MnFe4Pt2Ni3 (P4mm)

MnFe4Pt2Ni3 was derived from MnFe4Pd2Ni3 (P4mm; itself made from NiFe by substitution) by replacing Pd by Pt.

Method
PBE: plane-wave DFT (VASP), gave the structure
PET-OMat-S: machine-learned potential, relaxed for itself
r2SCAN: meta-GGA DFT (VASP), at the PBE geometry

Computing times, on virtual CPUs of a shared server
Method | k-points | One run
PBE (VASP) | 12×12×2 | 2.9 min on 16 CPUs
r2SCAN (VASP) | 12×12×2 | 14 min on 12 CPUs
PET-OMat-S | n/a | under 1 s on 1 CPU
One run is the wall time to compute the 10-atom cell from scratch, at fixed geometry with those k-points, plus any analysis of its bands, orbitals and charges, which differs between methods.

The density of states is a broadened average over interpolated bands, and can be 20% or more from the value at the Fermi level itself. The formation energy's elemental references include antiferromagnetic fcc Mn. Bulk MnFe4Pt2Ni3 was computed with parallel spins. At its relaxed geometry under PBE, one antiparallel start ends within 15 meV per magnetic atom, so the true order is left open.

Structure
data_MnFe4Pt2Ni3
_symmetry_space_group_name_H-M 'P4mm'
_symmetry_Int_Tables_number 99
_cell_length_a 2.662
_cell_length_b 2.662
_cell_length_c 17.854
_cell_angle_alpha 90
_cell_angle_beta 90
_cell_angle_gamma 90
loop_
_atom_site_label
_atom_site_fract_x
_atom_site_fract_y
_atom_site_fract_z
Mn1 0 0 0.8171
Fe1 0 0 0.0066
Fe2 0 0 0.1947
Fe3 0 0 0.3832
Fe4 0 0 0.5988
Ni1 0.5 0.5 0.1002
Ni2 0.5 0.5 0.2883
Ni3 0.5 0.5 0.9137
Pt1 0.5 0.5 0.491
Pt2 0.5 0.5 0.7065

Properties
Property | PBE | PET-OMat-S | r2SCAN
Formation energy (eV/atom) | −0.094 | −0.105 | n/a
Spin moment per atom (μB) | 1.72 | n/a | 1.87
Volume per atom (Å³) | 12.65 | 12.37 | n/a
Bulk modulus (GPa) | n/a | 183 | n/a
Density of states at E_F (states/eV per atom) | 0.80 | n/a | 0.69

It has no band gap in PBE, and the states at the Fermi level are mainly Fe d and Ni d.

Stability
At 0 K, PET-OMat-S finds no imaginary vibration at the zone centre.